Relaxed structures: BaTiO3

In BaTiO3, one Ba atom in 8 was replaced by Ca, Rb or Lu. All runs used one cell of 40 atoms, in which the atoms and the lattice relaxed.

BaTiO3 (P4mm), relaxed in GAM (VASP) (doubtful: it relaxed to a cell whose proportions differ from the given one's by over 8%):
{"group": "P4mm", "cell": {"a": 3.957, "c": 4.535}, "sites": [["Ba", "1a", 0, 0, 0.9579], ["O", "1b", 0.5, 0.5, 0.0621], ["O", "2c", 0, 0.5, 0.5252], ["Ti", "1b", 0.5, 0.5, 0.4525]]}

Ca substituting for Ba in BaTiO3 (P4mm), 1 in 8, relaxed in r2SCAN (VASP):
{"group": "I4mm", "cell": {"a": 11.211, "c": 8.147}, "sites": [["Ba", "2a", 0, 0, 0.5029], ["Ba", "4b", 0, 0.5, 0.0028], ["Ba", "8c", 0.2497, 0.2497, 0.0024], ["Ca", "2a", 0, 0, 0.0412], ["O", "8c", 0.1218, 0.1218, 0.2364], ["O", "8c", 0.1247, 0.1247, 0.7428], ["O", "8d", 0, 0.2451, 0.9877], ["O", "8d", 0, 0.2484, 0.4859], ["O", "16e", 0.1256, 0.3743, 0.2438], ["Ti", "8d", 0, 0.2461, 0.7625], ["Ti", "8d", 0, 0.2503, 0.2594]]}

Ca substituting for Ba in BaTiO3 (P4mm), 1 in 8, relaxed in PBEsol (VASP):
{"group": "I4mm", "cell": {"a": 11.15, "c": 8.066}, "sites": [["Ba", "2a", 0, 0, 0.497], ["Ba", "4b", 0, 0.5, 0.4976], ["Ba", "8c", 0.2495, 0.2495, 0.9979], ["Ca", "2a", 0, 0, 0.9561], ["O", "8c", 0.1219, 0.1219, 0.7638], ["O", "8c", 0.1249, 0.1249, 0.2578], ["O", "8d", 0, 0.2457, 0.0111], ["O", "8d", 0, 0.2485, 0.5124], ["O", "16e", 0.1255, 0.3743, 0.7566], ["Ti", "8d", 0, 0.2462, 0.2386], ["Ti", "8d", 0, 0.2506, 0.7412]]}

Rb substituting for Ba in BaTiO3 (P4mm), 1 in 8, relaxed in r2SCAN (VASP) (doubtful: two programs disagree under PBEsol):
{"group": "I4mm", "cell": {"a": 11.211, "c": 8.327}, "sites": [["Ba", "2a", 0, 0, 0.505], ["Ba", "4b", 0, 0.5, 0.0041], ["Ba", "8c", 0.2487, 0.2487, 0.0047], ["O", "8c", 0.1266, 0.1266, 0.7396], ["O", "8c", 0.1267, 0.1267, 0.2478], ["O", "8d", 0, 0.2508, 0.483], ["O", "8d", 0, 0.2533, 0.983], ["O", "16e", 0.1247, 0.3752, 0.2423], ["Rb", "2a", 0, 0, 0.0033], ["Ti", "8d", 0, 0.2487, 0.7659], ["Ti", "8d", 0, 0.2488, 0.2643]]}

Rb substituting for Ba in BaTiO3 (P4mm), 1 in 8, relaxed in PBEsol (VASP) (doubtful: two programs disagree under PBEsol):
{"group": "I4mm", "cell": {"a": 11.153, "c": 8.218}, "sites": [["Ba", "2a", 0, 0, 0.4957], ["Ba", "4b", 0, 0.5, 0.4965], ["Ba", "8c", 0.2487, 0.2487, 0.996], ["O", "8c", 0.1267, 0.1267, 0.2609], ["O", "8c", 0.1268, 0.1268, 0.7522], ["O", "8d", 0, 0.2509, 0.5148], ["O", "8d", 0, 0.2534, 0.0151], ["O", "16e", 0.1247, 0.3753, 0.7577], ["Rb", "2a", 0, 0, 0.9972], ["Ti", "8d", 0, 0.2488, 0.2355], ["Ti", "8d", 0, 0.2489, 0.7366]]}

Lu substituting for Ba in BaTiO3 (P4mm), 1 in 8, relaxed in r2SCAN (VASP) (doubtful: the result may have an error that comes from the set-up or the analysis):
{"group": "I4mm", "cell": {"a": 11.26, "c": 8.041}, "sites": [["Ba", "2a", 0, 0, 0.4943], ["Ba", "4b", 0, 0.5, 0.0002], ["Ba", "8c", 0.2495, 0.2495, 0.0008], ["Lu", "2a", 0, 0, 0.929], ["O", "8c", 0.1175, 0.1175, 0.769], ["O", "8c", 0.1246, 0.1246, 0.2548], ["O", "8d", 0, 0.2434, 0.0086], ["O", "8d", 0, 0.2477, 0.5096], ["O", "16e", 0.1253, 0.3731, 0.7545], ["Ti", "8d", 0, 0.2441, 0.2441], ["Ti", "8d", 0, 0.2546, 0.7461]]}

Lu substituting for Ba in BaTiO3 (P4mm), 1 in 8, relaxed in PBEsol (VASP) (doubtful: the result may have an error that comes from the set-up or the analysis):
{"group": "I4mm", "cell": {"a": 11.197, "c": 7.952}, "sites": [["Ba", "2a", 0, 0, 0.4948], ["Ba", "4b", 0, 0.5, 0.0015], ["Ba", "8c", 0.2495, 0.2495, 0.0018], ["Lu", "2a", 0, 0, 0.9301], ["O", "8c", 0.1176, 0.1176, 0.7681], ["O", "8c", 0.1246, 0.1246, 0.2534], ["O", "8d", 0, 0.2447, 0.0063], ["O", "8d", 0, 0.2477, 0.5071], ["O", "16e", 0.1255, 0.3733, 0.754], ["Ti", "8d", 0, 0.2446, 0.2472], ["Ti", "8d", 0, 0.2546, 0.7492]]}
